Relaxed structures: Mg10ZnPb

Biaxial strain was applied to Mg10ZnPb in the (0001) plane. Positive strain is tensile. The atoms and the rest of the lattice relaxed, so that the only stress is the imposed one.

Mg10ZnPb (P-62m), -0.75% biaxial strain in the (0001) plane, relaxed in PBEsol (VASP):
{"group": "P-62m", "cell": {"a": 5.454, "c": 10.186}, "sites": [["Mg", "2c", "1/3", "2/3", 0], ["Mg", "2d", "1/3", "2/3", 0.5], ["Mg", "6i", 0, 0.6712, 0.2602], ["Pb", "1a", 0, 0, 0], ["Zn", "1b", 0, 0, 0.5]]}

Mg10ZnPb (P-62m), +0.75% biaxial strain in the (0001) plane, relaxed in PBEsol (VASP):
{"group": "P-62m", "cell": {"a": 5.537, "c": 10.057}, "sites": [["Mg", "2c", "1/3", "2/3", 0], ["Mg", "2d", "1/3", "2/3", 0.5], ["Mg", "6i", 0, 0.6731, 0.2605], ["Pb", "1a", 0, 0, 0], ["Zn", "1b", 0, 0, 0.5]]}

Mg10ZnPb (P-62m), +1.5% biaxial strain in the (0001) plane, relaxed in PBEsol (VASP):
{"group": "P-62m", "cell": {"a": 5.578, "c": 10.01}, "sites": [["Mg", "2c", "1/3", "2/3", 0], ["Mg", "2d", "1/3", "2/3", 0.5], ["Mg", "6i", 0, 0.6738, 0.2605], ["Pb", "1a", 0, 0, 0], ["Zn", "1b", 0, 0, 0.5]]}

Mg10ZnPb (P-62m), +1.5% biaxial strain in the (0001) plane, other dimensions held, relaxed in PBEsol (VASP):
{"group": "P-62m", "cell": {"a": 5.578, "c": 10.123}, "sites": [["Mg", "2c", "1/3", "2/3", 0], ["Mg", "2d", "1/3", "2/3", 0.5], ["Mg", "6i", 0, 0.6734, 0.2607], ["Pb", "1a", 0, 0, 0], ["Zn", "1b", 0, 0, 0.5]]}
